Cu3In4 (I4/mmm)

The starting structure is that of In (I4/mmm), with 3/7 of the In replaced by Cu in one ordered arrangement.

Structure relaxed by r2SCAN in a DFT program. Relaxed separately: PBEsol and the machine-learned potential PET-OMat-S.

Computing times, on virtual CPUs of a shared Intel Xeon (Granite Rapids) server
Method | k-points | One run
r2SCAN | 12×12×12 | 3.4 min on 2 CPUs
PBEsol | 12×12×12 | 3.5 min on 1 CPU
PET-OMat-S | n/a | under 1 s on 1 CPU
One run is the wall time to compute the 7-atom cell from scratch, at fixed geometry with those k-points, plus any analysis of its bands, orbitals and charges, which differs between methods.

A machine-learned potential finds that this structure, once disturbed, distorts and gains at least 12 meV per atom. The density of states is a broadened average over interpolated bands, and can be 20% or more from the value at the Fermi level itself.

The crystal is tetragonal (I4/mmm). Its primitive cell in extended XYZ format, in Å:
7
Lattice="0 -3.119 0.0001 0 -0.0001 -3.119 13.815 -1.5595 1.5596" pbc="T T T"
Cu 12.575 -3.119 0
Cu 0 0 0
Cu 1.24 -1.56 -1.559
In 10.895 -1.56 -1.559
In 2.92 -3.119 0
In 5.5 -1.56 -1.559
In 8.316 -3.119 0

At 0 K, PBEsol finds a vibration that is very soft or unstable. In r2SCAN it is unstable against its elements.

Method | Formation energy (eV/atom) | Volume per atom (Å³) | Density of states at E_F (states/eV per atom) | Highest phonon at Γ (cm⁻¹)
r2SCAN | 0.050 | 19.20 | 0.35 | n/a
PBEsol | 0.053 | 18.75 | 0.36 | 201
PET-OMat-S | 0.045 | 20.00 | n/a | 190

It has no band gap in r2SCAN.